Computed properties of La3Al2 (Immm)

La3Al2 was modelled from La3In2 (Immm) by replacing In by Al.

How was it computed?
r2SCAN: meta-GGA DFT (our DFT code), gave the structure
HSE06: hybrid DFT (our DFT code), relaxed for itself

Computing times, on virtual CPUs of a shared AMD EPYC server
Method | k-points | One run
r2SCAN (our DFT code) | 8×8×8 | 54 s on 1 CPU
LAK (VASP) | 8×8×8 | not given
HSE06 (our DFT code) | 7×7×7 | 44 s on 4 CPUs
One run is the wall time to compute the 5-atom cell from scratch, at fixed geometry with those k-points, plus any analysis of its bands, orbitals and charges, which differs between methods.

A machine-learned potential finds that this structure, once disturbed, distorts and gains at least 15 meV per atom. The plasma energy is the unscreened one, from the bands' slopes on the Fermi surface, which was sampled on a fine grid of its own, and not on the k-mesh. It is not the plasmon's energy, which is shifted by transitions between bands. Among metals that have been measured, Drude fits to optical data mostly come within 10% of such values for simple and noble metals. They are up to about 40% lower for transition metals and their compounds, and lower still for strongly correlated ones. The mean over directions is a root mean square. The product ρλ of resistivity and mean free path follows from the Fermi surface alone, which was sampled on a fine grid of its own, and not on the k-mesh. It assumes one mean free path λ for all electrons, and gives neither ρ nor λ by itself. The smaller it is, the less resistivity a thin film's or wire's surfaces add. As a guide to real films it is rough: among metals that have been measured, fits to resistivity against thickness match it for some, and are larger for most, at times tenfold. The mean over directions is a harmonic one. HSE06 tends to make a metal's bands too wide and its moments too large, so a GGA is often nearer to measurement.

What does the calculation predict?
Property | Method and value
Formation energy (eV/atom) | r2SCAN gives −0.380, HSE06 gives −0.404
Volume per atom (Å³) | r2SCAN gives 29.24, HSE06 gives 29.40
Drude plasma energy (mean over directions), in eV | r2SCAN gives 2.90
Resistivity times mean free path, ρλ (mean over directions), in 10⁻¹⁶ Ω m² | r2SCAN gives 24.6

It has no band gap in r2SCAN, and the states at the Fermi level are mainly La d. It has none in HSE06 either.

What is known of its stability?
At 0 K, r2SCAN finds it unstable, with imaginary vibration at the zone centre (down to 42i cm⁻¹).

Where are the atoms?
The crystal is orthorhombic (Immm). Its primitive cell in JSON:
{"lattice_angstrom": [[-2.6064, 3.6164, 3.8783], [2.6064, -3.6164, 3.8783], [2.6064, 3.6164, -3.8783]], "species": ["Al", "Al", "La", "La", "La"], "fractional": [[0.684, 0.5, 0.184], [0.316, 0.5, 0.816], [0.0, 0.0, 0.0], [0.2989, 0.7989, 0.5], [0.7011, 0.2011, 0.5]]}